Relaxed structures: HfTe

In HfTe, a fraction x of the Te atoms was replaced by Se. Every composition used one cell of 8 atoms with 4 of these sites, and the atoms and the lattice relaxed.

HfTe (P4/nmm), relaxed in r2SCAN+D3(BJ) (our DFT code):
{"group": "P4/nmm", "origin": 2, "cell": {"a": 3.701, "c": 7.198}, "sites": [["Hf", "2c", 0.25, 0.25, 0.8803], ["Te", "2c", 0.25, 0.25, 0.3015]]}

Hf4Te3Se (I4mm), relaxed in rVV10 (our DFT code):
{"group": "I4mm", "cell": {"a": 5.226, "c": 14.606}, "sites": [["Hf", "2a", 0, 0, 0.3077], ["Hf", "2a", 0, 0, 0.8063], ["Hf", "4b", 0, 0.5, 0.1877], ["Se", "2a", 0, 0, 0.1145], ["Te", "2a", 0, 0, 0.59], ["Te", "4b", 0, 0.5, 0.403]]}

Hf4Te3Se (I4mm), relaxed in HSE06+D3(BJ) (our DFT code) (doubtful: it relaxed to a cell whose proportions differ from the given one's by over 8%):
{"group": "I4mm", "cell": {"a": 5.14, "c": 12.92}, "sites": [["Hf", "2a", 0, 0, 0.3162], ["Hf", "2a", 0, 0, 0.8167], ["Hf", "4b", 0, 0.5, 0.1725], ["Se", "2a", 0, 0, 0.1017], ["Te", "2a", 0, 0, 0.5817], ["Te", "4b", 0, 0.5, 0.4194]]}

Hf2TeSe (Imma), relaxed in rVV10 (our DFT code):
{"group": "Imma", "cell": {"a": 5.128, "b": 5.176, "c": 14.628}, "sites": [["Hf", "4e", 0, 0.25, 0.1887], ["Hf", "4e", 0, 0.25, 0.6902], ["Se", "4e", 0, 0.25, 0.3839], ["Te", "4e", 0, 0.25, 0.9122]]}

Hf2TeSe (Imma), relaxed in BEEF-vdW (VASP):
{"group": "Imma", "cell": {"a": 5.101, "b": 5.138, "c": 15.206}, "sites": [["Hf", "4e", 0, 0.25, 0.1916], ["Hf", "4e", 0, 0.25, 0.6939], ["Se", "4e", 0, 0.25, 0.3772], ["Te", "4e", 0, 0.25, 0.9061]]}

Hf2TeSe (Imma), relaxed in HSE06+D3(BJ) (our DFT code) (doubtful: it relaxed to a cell whose proportions differ from the given one's by over 8%):
{"group": "Imma", "cell": {"a": 5.062, "b": 5.087, "c": 12.852}, "sites": [["Hf", "4e", 0, 0.25, 0.179], ["Hf", "4e", 0, 0.25, 0.6779], ["Se", "4e", 0, 0.25, 0.4002], ["Te", "4e", 0, 0.25, 0.9228]]}

Hf4TeSe3 (I4mm), relaxed in rVV10 (our DFT code):
{"group": "I4mm", "cell": {"a": 5.089, "c": 13.931}, "sites": [["Hf", "2a", 0, 0, 0.1756], ["Hf", "2a", 0, 0, 0.6749], ["Hf", "4b", 0, 0.5, 0.3115], ["Se", "2a", 0, 0, 0.3936], ["Se", "4b", 0, 0.5, 0.1016], ["Te", "2a", 0, 0, 0.9297]]}

Hf4TeSe3 (I4mm), relaxed in HSE06+D3(BJ) (our DFT code):
{"group": "I4mm", "cell": {"a": 4.998, "c": 12.691}, "sites": [["Hf", "2a", 0, 0, 0.1683], ["Hf", "2a", 0, 0, 0.6641], ["Hf", "4b", 0, 0.5, 0.3187], ["Se", "2a", 0, 0, 0.4131], ["Se", "4b", 0, 0.5, 0.0939], ["Te", "2a", 0, 0, 0.9293]]}

HfSe (P4/nmm), relaxed in r2SCAN+D3(BJ) (our DFT code):
{"group": "P4/nmm", "origin": 2, "cell": {"a": 3.548, "c": 6.206}, "sites": [["Hf", "2c", 0.25, 0.25, 0.8441], ["Se", "2c", 0.25, 0.25, 0.3205]]}

HfSe (P4/nmm), relaxed in rVV10 (our DFT code):
{"group": "P4/nmm", "origin": 2, "cell": {"a": 3.583, "c": 6.469}, "sites": [["Hf", "2c", 0.25, 0.25, 0.85], ["Se", "2c", 0.25, 0.25, 0.3193]]}

HfSe (P4/nmm), relaxed in BEEF-vdW (VASP):
{"group": "P4/nmm", "origin": 2, "cell": {"a": 3.559, "c": 6.592}, "sites": [["Hf", "2c", 0.25, 0.25, 0.8586], ["Se", "2c", 0.25, 0.25, 0.3084]]}

HfSe (P4/nmm), relaxed in HSE06+D3(BJ) (our DFT code):
{"group": "P4/nmm", "origin": 2, "cell": {"a": 3.51, "c": 6.024}, "sites": [["Hf", "2c", 0.25, 0.25, 0.8353], ["Se", "2c", 0.25, 0.25, 0.3353]]}
